Computed properties of CaAl3Ge (Cm)

This crystal was modelled from CaGa3Ge (Cm) by replacing Ga by Al.

Method
We optimised the atoms and lattice with plane-wave PBEsol in our DFT code, keeping the symmetry. For comparison we relaxed it with r2SCAN (our DFT code).

Computing times, on virtual CPUs of a shared AMD EPYC server
Method | k-points | One run
PBEsol (our DFT code) | 9×9×6 | 44 s on 1 CPU
r2SCAN (our DFT code) | 9×9×6 | 65 s on 1 CPU
mBEEF (VASP) | 9×9×6 | not given
HSE06 (our DFT code) | 7×7×5 | 76 s on 2 CPUs
One run is the wall time to compute the 5-atom cell from scratch, at fixed geometry with those k-points, plus any analysis of its bands, orbitals and charges, which differs between methods.

The plasma energy is the unscreened one, from the bands' slopes on the Fermi surface, which was sampled on a fine grid of its own, and not on the k-mesh. It is not the plasmon's energy, which is shifted by transitions between bands. Among metals that have been measured, Drude fits to optical data mostly come within 10% of such values for simple and noble metals. They are up to about 40% lower for transition metals and their compounds, and lower still for strongly correlated ones. The mean over directions is a root mean square. The product ρλ of resistivity and mean free path follows from the Fermi surface alone, which was sampled on a fine grid of its own, and not on the k-mesh. It assumes one mean free path λ for all electrons, and gives neither ρ nor λ by itself. The smaller it is, the less resistivity a thin film's or wire's surfaces add. As a guide to real films it is rough: among metals that have been measured, fits to resistivity against thickness match it for some, and are larger for most, at times tenfold. The mean over directions is a harmonic one.

Properties
Formation energy (eV/atom): PBEsol gives −0.243, r2SCAN gives −0.261
Volume per atom (Å³): PBEsol gives 20.16, r2SCAN gives 20.43
Drude plasma energy (mean over directions), in eV: PBEsol gives 5.14, r2SCAN gives 5.35
Resistivity times mean free path, ρλ (mean over directions), in 10⁻¹⁶ Ω m²: PBEsol gives 13.1, r2SCAN gives 13.2

It has no band gap in PBEsol. It has none in HSE06 either.

Stability
At 0 K, PBEsol finds almost no stiffness against one strain, though PBEsol in the program VASP finds no imaginary vibration at the zone centre. The machine-learned potential PET-OMat-S relaxes the crystal into a higher symmetry, or very nearly so.

Structure
The crystal is monoclinic (Cm). Its primitive cell in extended XYZ format, in Å:
5
Lattice="3.0009 -2.9822 -0.2742 3.0009 2.9822 -0.2742 -2.208 0 5.8322" pbc="T T T"
Ca 0.042 0 0.036
Al 0.657 0 4.298
Al 1.958 -1.539 2.66
Al 1.958 1.539 2.66
Ge 3.212 0 0.956